Relaxed structures: WReS4

In WReS4 at 1.5 GPa, every Re atom was replaced by Nb, Sn, Ta or Pt. Each began in the structure of WReS4, and the atoms and the lattice relaxed at 1.5 GPa within its symmetry.

WReS4 (P-6m2), at 1.5 GPa, relaxed in rev-vdW-DF2 (VASP):
{"group": "P-6m2", "cell": {"a": 3.152, "c": 12.022}, "sites": [["Re", "1d", "1/3", "2/3", 0.5], ["S", "2h", "1/3", "2/3", 0.1317], ["S", "2i", "2/3", "1/3", 0.3694], ["W", "1e", "2/3", "1/3", 0]]}

WNbS4 (P-6m2), at 1.5 GPa, relaxed in rev-vdW-DF2 (VASP):
{"group": "P-6m2", "cell": {"a": 3.23, "c": 11.996}, "sites": [["Nb", "1d", "1/3", "2/3", 0.5], ["S", "2h", "1/3", "2/3", 0.1293], ["S", "2i", "2/3", "1/3", 0.3671], ["W", "1e", "2/3", "1/3", 0]]}

WSnS4 (P-6m2), at 1.5 GPa, relaxed in rev-vdW-DF2 (VASP):
{"group": "P-6m2", "cell": {"a": 3.363, "c": 11.871}, "sites": [["S", "2h", "1/3", "2/3", 0.1272], ["S", "2i", "2/3", "1/3", 0.361], ["Sn", "1d", "1/3", "2/3", 0.5], ["W", "1e", "2/3", "1/3", 0]]}

WTaS4 (P-6m2), at 1.5 GPa, relaxed in rev-vdW-DF2 (VASP):
{"group": "P-6m2", "cell": {"a": 3.231, "c": 12.025}, "sites": [["S", "2h", "1/3", "2/3", 0.129], ["S", "2i", "2/3", "1/3", 0.3674], ["Ta", "1d", "1/3", "2/3", 0.5], ["W", "1e", "2/3", "1/3", 0]]}

WPtS4 (P-6m2), at 1.5 GPa, relaxed in rev-vdW-DF2 (VASP):
{"group": "P-6m2", "cell": {"a": 3.244, "c": 11.884}, "sites": [["Pt", "1d", "1/3", "2/3", 0.5], ["S", "2h", "1/3", "2/3", 0.1304], ["S", "2i", "2/3", "1/3", 0.3706], ["W", "1e", "2/3", "1/3", 0]]}
